Crystal record: Ag2Se3Mo3O16 (C2)

This crystal was built from Ag2Te3Mo3O16 (C2) by replacing Te by Se.

Our DFT code relaxed the cell in r2SCAN, with our DFT code's soft PAW datasets, plane waves to 500 eV, Gaussian smearing of 0.1 eV. That geometry also served for G0W0@r2SCAN (VASP). A copy was also relaxed with PBEsol (our DFT code).

Computing times, on virtual CPUs of a shared AMD EPYC server
Method | k-points | One run
r2SCAN (our DFT code) | 5×5×6 | 6.1 min on 2 CPUs
r2SCAN (VASP) | 5×5×6 | not given
PBEsol (our DFT code) | 5×5×6 | 2.2 min on 2 CPUs
r2SCAN (our DFT code, second run) | 5×5×6 | 1.8 min on 8 CPUs
HSE06 (our DFT code) | 3×3×3 | 2.3 min on 2 CPUs
DD-RSH-CAM+SOC (our DFT code) | 3×3×3 | 5.2 min on 12 CPUs
G0W0@r2SCAN (VASP) | 2×2×2 | not given
One run is the wall time to compute the 24-atom cell from scratch, at fixed geometry with those k-points, plus any analysis of its bands, orbitals and charges, which differs between methods. One run of DD-RSH-CAM+SOC (our DFT code) leaves out the run for its permittivity.

The G0W0@r2SCAN gap is rough, as its basis and k-mesh aren't fully converged.

The crystal is monoclinic, C2 (No. 5), with a = 10.182 Å, b = 11.593 Å, c = 7.313 Å, β = 128.3°. Its sites are O 4c (0.4655, 0.1802, 0.163), 4c (0.0490, 0.4367, 0.863), 4c (0.0603, 0.2133, 0.354), 4c (0.4007, 0.4015, 0.168), 4c (0.3409, 0.3171, 0.435), 4c (0.2795, 0.0838, 0.358), 4c (0.2180, 0.5762, 0.265), 4c (0.2145, 0.8152, 0.223); Mo 2a (0, 0.5260, 0), 4c (0.2677, 0.1831, 0.524); Ag 2a (0, 0.0019, 0), 2b (0, 0.4316, 1/2); Se 2b (0, 0.9055, 1/2), 4c (0.2971, 0.2750, 0.007).

Property | r2SCAN | G0W0@r2SCAN | PBEsol
Band gap (eV) | 2.43 | 4.19 | 2.11
Formation energy (eV/atom) | −1.339 | n/a | −1.275
Volume per atom (Å³) | 14.11 | n/a | 13.78

In r2SCAN the gap is nearly direct; the valence edge is mainly Ag d and O p; the conduction edge is mainly Mo d and O p. The machine-learned potential SevenNet-l3i5 disagrees on the volume per atom, giving 15.16 Å³.

At 0 K, the machine-learned potential SevenNet-l3i5 finds it unstable, with imaginary vibration at the zone centre (down to 35i cm⁻¹).